Relaxed structures: Sn2GeSi

In Sn2GeSi, every Ge atom was replaced by C or Pb. Each began in the structure of Sn2GeSi, and the atoms and the lattice relaxed within its symmetry.

Sn2CSi (P3m1), unstable to distortion according to a learned potential, relaxed in PBEsol (GPAW):
{"group": "P3m1", "cell": {"a": 3.248, "c": 16.795}, "sites": [["C", "1b", "1/3", "2/3", 0.4296], ["C", "1b", "1/3", "2/3", 0.8759], ["Si", "1a", 0, 0, 0.7024], ["Si", "1a", 0, 0, 0.847], ["Sn", "1b", "1/3", "2/3", 0.014], ["Sn", "1b", "1/3", "2/3", 0.5598], ["Sn", "1c", "2/3", "1/3", 0.1979], ["Sn", "1c", "2/3", "1/3", 0.3735]]}

Sn2PbSi (P3m1), relaxed in PBEsol (GPAW):
{"group": "P3m1", "cell": {"a": 4.465, "c": 14.787}, "sites": [["Pb", "1b", "1/3", "2/3", 0.4217], ["Pb", "1b", "1/3", "2/3", 0.8868], ["Si", "1a", 0, 0, 0.6684], ["Si", "1a", 0, 0, 0.8294], ["Sn", "1b", "1/3", "2/3", 0.0821], ["Sn", "1b", "1/3", "2/3", 0.6167], ["Sn", "1c", "2/3", "1/3", 0.1522], ["Sn", "1c", "2/3", "1/3", 0.3427]]}

Sn2PbSi (P3m1), held on the lattice of Sn2GeSi, relaxed in PBEsol (GPAW):
{"group": "P3m1", "cell": {"a": 4.253, "c": 14.108}, "sites": [["Pb", "1b", "1/3", "2/3", 0.4239], ["Pb", "1b", "1/3", "2/3", 0.8861], ["Si", "1a", 0, 0, 0.667], ["Si", "1a", 0, 0, 0.83], ["Sn", "1b", "1/3", "2/3", 0.0802], ["Sn", "1b", "1/3", "2/3", 0.6179], ["Sn", "1c", "2/3", "1/3", 0.1527], ["Sn", "1c", "2/3", "1/3", 0.3421]]}
